Relaxed structures: Ca2Rh

In Ca2Rh, every Rh atom was replaced by Cu, Pd or Au. Each began in the structure of Ca2Rh, and the atoms and the lattice relaxed within its symmetry.

Ca2Rh (I4/mmm), relaxed in LDA (Quantum ESPRESSO):
{"group": "I4/mmm", "cell": {"a": 3.367, "c": 13.057}, "sites": [["Ca", "4e", 0, 0, 0.3766], ["Rh", "2a", 0, 0, 0]]}

Ca2Rh (I4/mmm), relaxed in SCAN (VASP):
{"group": "I4/mmm", "cell": {"a": 3.461, "c": 13.489}, "sites": [["Ca", "4e", 0, 0, 0.3789], ["Rh", "2a", 0, 0, 0]]}

Ca2Rh (I4/mmm), relaxed in TM (VASP):
{"group": "I4/mmm", "cell": {"a": 3.444, "c": 13.205}, "sites": [["Ca", "4e", 0, 0, 0.374], ["Rh", "2a", 0, 0, 0]]}

Ca2Rh (I4/mmm), relaxed in optB88-vdW (SIESTA):
{"group": "I4/mmm", "cell": {"a": 3.456, "c": 12.998}, "sites": [["Ca", "4e", 0, 0, 0.3741], ["Rh", "2a", 0, 0, 0]]}

Ca2Cu (I4/mmm), relaxed in PBEsol (our DFT code):
{"group": "I4/mmm", "cell": {"a": 3.553, "c": 12.947}, "sites": [["Ca", "4e", 0, 0, 0.369], ["Cu", "2a", 0, 0, 0]]}

Ca2Cu (I4/mmm), relaxed in LDA (Quantum ESPRESSO):
{"group": "I4/mmm", "cell": {"a": 3.477, "c": 12.665}, "sites": [["Ca", "4e", 0, 0, 0.369], ["Cu", "2a", 0, 0, 0]]}

Ca2Cu (I4/mmm), relaxed in SCAN (VASP):
{"group": "I4/mmm", "cell": {"a": 3.6, "c": 13.142}, "sites": [["Ca", "4e", 0, 0, 0.3708], ["Cu", "2a", 0, 0, 0]]}

Ca2Cu (I4/mmm), relaxed in TM (VASP):
{"group": "I4/mmm", "cell": {"a": 3.565, "c": 12.978}, "sites": [["Ca", "4e", 0, 0, 0.3675], ["Cu", "2a", 0, 0, 0]]}

Ca2Pd (I4/mmm), relaxed in PBEsol (our DFT code):
{"group": "I4/mmm", "cell": {"a": 3.541, "c": 13.082}, "sites": [["Ca", "4e", 0, 0, 0.3724], ["Pd", "2a", 0, 0, 0]]}

Ca2Pd (I4/mmm), relaxed in LDA (Quantum ESPRESSO):
{"group": "I4/mmm", "cell": {"a": 3.475, "c": 12.825}, "sites": [["Ca", "4e", 0, 0, 0.372], ["Pd", "2a", 0, 0, 0]]}

Ca2Pd (I4/mmm), relaxed in SCAN (VASP):
{"group": "I4/mmm", "cell": {"a": 3.576, "c": 13.255}, "sites": [["Ca", "4e", 0, 0, 0.3744], ["Pd", "2a", 0, 0, 0]]}

Ca2Pd (I4/mmm), relaxed in TM (VASP):
{"group": "I4/mmm", "cell": {"a": 3.557, "c": 13.112}, "sites": [["Ca", "4e", 0, 0, 0.3705], ["Pd", "2a", 0, 0, 0]]}

Ca2Au (I4/mmm), relaxed in PBEsol (our DFT code):
{"group": "I4/mmm", "cell": {"a": 3.626, "c": 12.954}, "sites": [["Au", "2a", 0, 0, 0], ["Ca", "4e", 0, 0, 0.3686]]}

Ca2Au (I4/mmm), relaxed in LDA (Quantum ESPRESSO):
{"group": "I4/mmm", "cell": {"a": 3.566, "c": 12.715}, "sites": [["Au", "2a", 0, 0, 0], ["Ca", "4e", 0, 0, 0.3684]]}

Ca2Au (I4/mmm), relaxed in SCAN (VASP):
{"group": "I4/mmm", "cell": {"a": 3.659, "c": 13.069}, "sites": [["Au", "2a", 0, 0, 0], ["Ca", "4e", 0, 0, 0.3709]]}

Ca2Au (I4/mmm), relaxed in TM (VASP):
{"group": "I4/mmm", "cell": {"a": 3.639, "c": 12.993}, "sites": [["Au", "2a", 0, 0, 0], ["Ca", "4e", 0, 0, 0.3668]]}

Ca2Au (I4/mmm), relaxed in optB88-vdW (SIESTA):
{"group": "I4/mmm", "cell": {"a": 3.646, "c": 12.754}, "sites": [["Au", "2a", 0, 0, 0], ["Ca", "4e", 0, 0, 0.3647]]}

Ca2Au (I4/mmm), held on the lattice of Ca2Rh, relaxed in r2SCAN (our DFT code):
{"group": "I4/mmm", "cell": {"a": 3.459, "c": 13.523}, "sites": [["Au", "2a", 0, 0, 0], ["Ca", "4e", 0, 0, 0.3673]]}

Ca2Au (I4/mmm), held on the lattice of Ca2Rh, relaxed in PBEsol (our DFT code):
{"group": "I4/mmm", "cell": {"a": 3.422, "c": 13.289}, "sites": [["Au", "2a", 0, 0, 0], ["Ca", "4e", 0, 0, 0.3662]]}

Ca2Au (I4/mmm), held on the lattice of Ca2Rh, relaxed in LDA (Quantum ESPRESSO):
{"group": "I4/mmm", "cell": {"a": 3.366, "c": 13.059}, "sites": [["Au", "2a", 0, 0, 0], ["Ca", "4e", 0, 0, 0.3655]]}

Ca2Au (I4/mmm), held on the lattice of Ca2Rh, relaxed in SCAN (VASP):
{"group": "I4/mmm", "cell": {"a": 3.46, "c": 13.492}, "sites": [["Au", "2a", 0, 0, 0], ["Ca", "4e", 0, 0, 0.3694]]}

Ca2Au (I4/mmm), held on the lattice of Ca2Rh, relaxed in TM (VASP):
{"group": "I4/mmm", "cell": {"a": 3.444, "c": 13.197}, "sites": [["Au", "2a", 0, 0, 0], ["Ca", "4e", 0, 0, 0.3642]]}
